Relaxed structures: SiSn

In SiSn, every Sn atom was replaced by C or Ge. Each began in the structure of SiSn, and the atoms and the lattice relaxed within its symmetry.

SiC (Imm2), relaxed in LDA (VASP):
{"group": "Imm2", "cell": {"a": 2.873, "b": 3.109, "c": 14.026}, "sites": [["C", "2a", 0, 0, 0.8145], ["C", "2b", 0, 0.5, 0.2528], ["C", "2b", 0, 0.5, 0.594], ["Si", "2a", 0, 0, 0.1751], ["Si", "2a", 0, 0, 0.5215], ["Si", "2b", 0, 0.5, 0.8921]]}

SiGe (Imm2), relaxed in LDA (VASP):
{"group": "Imm2", "cell": {"a": 3.9, "b": 3.903, "c": 16.473}, "sites": [["Ge", "2a", 0, 0, 0.8356], ["Ge", "2b", 0, 0.5, 0.2486], ["Ge", "2b", 0, 0.5, 0.5825], ["Si", "2a", 0, 0, 0.1658], ["Si", "2a", 0, 0, 0.4989], ["Si", "2b", 0, 0.5, 0.9187]]}
